Crystal record: Y6AlC2Pb (P4/mmm)

Y6AlC2Pb was derived from Y6GaB2Pb (P4/mmm; itself made from Y3GaC by substitution) by replacing B by C, then replacing Ga by Al.

How was it computed?
Structure relaxed by LDA in the program Quantum ESPRESSO. Relaxed separately: the machine-learned potential PET-OMAD-S.

Computing times, on virtual CPUs of a shared server
Method | k-points | One run
LDA (Quantum ESPRESSO) | 7×7×3 | 2.5 min on 8 CPUs
PET-OMAD-S | n/a | under 1 s on 1 CPU
One run is the wall time to compute the 10-atom cell from scratch, at fixed geometry with those k-points, plus any analysis of its bands, orbitals and charges, which differs between methods.

The density of states is a broadened average over interpolated bands, and can be 20% or more from the value at the Fermi level itself. The formation energy's elemental references include diamond-cubic C.

Where are the atoms?
The crystal is tetragonal (P4/mmm). Its primitive cell in POSCAR format:
Y6AlC2Pb
1.0
4.8016 0 0
0 4.8016 0
0 0 9.606
C Al Y Pb
2 1 6 1
Direct
0.5 0.5 0.2507
0.5 0.5 0.7493
0 0 0
0 0.5 0.2439
0.5 0 0.2439
0.5 0.5 0
0 0.5 0.7561
0.5 0 0.7561
0.5 0.5 0.5
0 0 0.5

What does the calculation predict?
Property | LDA | PET-OMAD-S
Formation energy (eV/atom) | −0.577 | −0.571
Volume per atom (Å³) | 22.15 | 22.79
Bulk modulus (GPa) | n/a | 79
Density of states at E_F (states/eV per atom) | 0.31 | n/a

It has no band gap in LDA, and the states at the Fermi level are mainly Y d.

What is known of its stability?
At 0 K, PET-OMAD-S finds no imaginary vibration in a supercell of 40 atoms.